Relaxed structures: HfZrO4

One point defect at a time was put into HfZrO4: Hf vacancy; Hf interstitial; Li interstitial. The perfect cell has 24 atoms. Its lattice was held, and the atoms relaxed.

A neutral Hf vacancy in HfZrO4 (P21/m), 24-atom cell, spin-polarized, relaxed in PBE (VASP):
23
Lattice="-4.087 0 -5.9369 0 7.215 0 2.2863 -3.6075 -5.9452" pbc="T T T"
Zr -2.351 0.902 -10.386
O -0.373 -2.706 -9.606
O -0.482 0.902 -9.605
O -2.755 4.509 -8.172
O -2.534 0.902 -7.968
Hf -0.232 0.902 -7.481
O -1.268 -0.86 -6.73
O -1.268 2.664 -6.73
O 1.695 -2.706 -6.59
O 1.625 0.902 -6.478
O -3.385 2.596 -5.31
O -3.385 6.423 -5.31
O -0.705 0.902 -5.213
O -0.516 4.509 -4.876
Hf -1.463 2.728 -4.438
Zr 1.616 4.509 -4.41
Hf -1.463 6.291 -4.438
O 0.776 -0.796 -3.87
O 0.776 2.6 -3.87
O -1.311 2.907 -2.379
O -1.311 6.112 -2.379
Zr 0.564 2.708 -1.494
Zr 0.564 6.311 -1.494

A neutral Hf interstitial in HfZrO4 (P21/m), 24-atom cell, relaxed in PBE (VASP):
25
Lattice="-4.087 0 -5.9369 0 7.215 0 2.2863 -3.6075 -5.9452" pbc="T T T"
Zr -2.225 1.001 -10.377
Zr -2.225 4.41 -10.377
O -0.267 -2.598 -9.63
O -0.267 0.795 -9.63
O -2.442 0.975 -8.131
O -2.442 4.436 -8.131
Hf -0.305 1.005 -7.566
Hf -3.336 2.706 -7.551
Hf -0.305 4.406 -7.566
Zr -3.428 -0.902 -7.483
O -1.238 -0.902 -6.981
O 1.714 -2.835 -6.666
O 1.714 1.031 -6.666
O -1.154 2.706 -6.732
Zr 0.787 -0.902 -5.993
O -3.38 2.706 -5.426
O -3.318 6.313 -5.287
O -0.474 0.818 -5.175
O -0.474 4.594 -5.175
Hf -1.383 2.706 -4.507
Hf -1.471 6.313 -4.436
O 0.741 2.706 -3.925
O 0.892 -0.902 -3.755
O -1.403 6.313 -2.405
O -1.24 2.706 -2.323

A neutral Li interstitial in HfZrO4 (P21/m), 24-atom cell, spin-polarized, relaxed in PBE (VASP):
25
Lattice="-4.087 0 -5.9369 0 7.215 0 2.2863 -3.6075 -5.9452" pbc="T T T"
Zr -2.368 -2.706 -10.393
Zr -2.316 0.902 -10.414
O -0.524 -2.706 -9.559
O -0.345 0.902 -9.408
O -2.784 0.902 -8.281
O -2.525 4.509 -7.88
Hf -0.308 0.902 -7.397
Hf -0.386 4.509 -7.42
Zr -3.462 2.702 -7.333
Zr -3.462 6.317 -7.333
O -1.184 -0.808 -6.813
O -1.184 2.612 -6.813
O 1.527 0.902 -6.631
O 1.571 -2.706 -6.489
O -3.366 2.895 -5.271
O -3.366 6.123 -5.271
O -0.743 4.509 -5.226
O -0.56 0.902 -4.887
Hf -1.478 2.758 -4.48
Hf -1.478 6.261 -4.48
O 0.777 -0.998 -3.928
O 0.777 2.802 -3.928
Li -0.453 0.902 -2.989
O -1.289 2.485 -2.404
O -1.289 6.534 -2.404
